Relaxed structures: HfTiO4

Films of HfTiO4 with (010) faces were cut to different thicknesses. Each has the bulk's composition, and bare surfaces. Indices refer to the conventional cell of the ordered crystal (P21/m). The in-plane lattice was held at the bulk's, and all atoms relaxed.

HfTiO4 (P21/m), relaxed in PBEsol (VASP):
{"group": "P2_1/m", "cell": {"a": 6.175, "b": 3.849, "c": 9.274, "beta": 91.36}, "sites": [["Hf", "2e", 0.4871, 0.75, 0.1458], ["O", "2e", 0.0134, 0.75, 0.5823], ["O", "2e", 0.2354, 0.75, 0.2691], ["O", "2e", 0.2508, 0.25, 0.7396], ["O", "2e", 0.4533, 0.25, 0.0794], ["Ti", "2e", 0.005, 0.25, 0.6273]]}

The (010) surface of HfTiO4 (P21/m), 3.8 Å film, relaxed in PBEsol (VASP):
12
Lattice="9.274 0.0001 0 -0.1468 6.1736 0 0 0 14.9245" pbc="T T F"
O 0.355 3.171 6.248
O 4.052 6.061 6.309
O 6.777 1.548 6.568
O 6.796 4.758 6.785
Ti 5.895 0.034 6.989
Hf 7.819 3.127 6.985
Hf 1.308 3.046 7.939
Ti 3.233 6.139 7.935
O 2.331 1.416 8.14
O 2.35 4.626 8.357
O 5.075 0.113 8.616
O 8.772 3.002 8.676

The (010) surface of HfTiO4 (P21/m), 5.8 Å film, relaxed in PBEsol (VASP):
18
Lattice="9.274 0.0001 0 -0.1468 6.1736 0 0 0 16.8491" pbc="T T F"
O 7.009 1.263 5.87
O 6.531 4.516 5.882
Hf 7.45 2.982 6.65
Ti 6.124 6.043 6.747
O 0.086 3.208 6.896
O 4.487 0.128 6.958
Ti 3.421 0.263 8.425
O 2.515 1.826 8.425
O 6.722 2.794 8.425
Hf 1.27 3.314 8.425
O 2.149 5.036 8.425
O 6.863 5.884 8.425
O 4.487 0.128 9.891
O 0.086 3.208 9.953
Ti 6.124 6.043 10.102
Hf 7.45 2.982 10.2
O 7.009 1.263 10.979
O 6.531 4.516 10.967

The (010) surface of HfTiO4 (P21/m), 7.7 Å film, relaxed in PBEsol (VASP):
24
Lattice="9.274 0.0001 0 -0.1468 6.1736 0 0 0 18.7736" pbc="T T F"
O 6.766 1.529 6.302
O 6.741 4.743 6.285
O 0.398 3.079 6.365
O 3.99 6.167 6.483
Hf 7.767 3.14 6.676
Ti 5.907 0.011 6.79
Ti 3.437 0.009 8.219
O 2.373 1.477 8.186
Hf 1.218 3.058 8.173
O 2.289 4.678 8.202
O 5.508 0 8.568
O 8.306 3.143 8.552
O 3.766 0 10.205
O 0.821 3.031 10.222
O 6.838 1.496 10.572
Hf 7.909 3.116 10.6
O 6.755 4.697 10.588
Ti 5.691 6.164 10.555
Ti 3.22 6.163 11.984
Hf 1.36 3.033 12.097
O 5.137 0.007 12.29
O 8.73 3.095 12.409
O 2.386 1.431 12.489
O 2.361 4.645 12.471
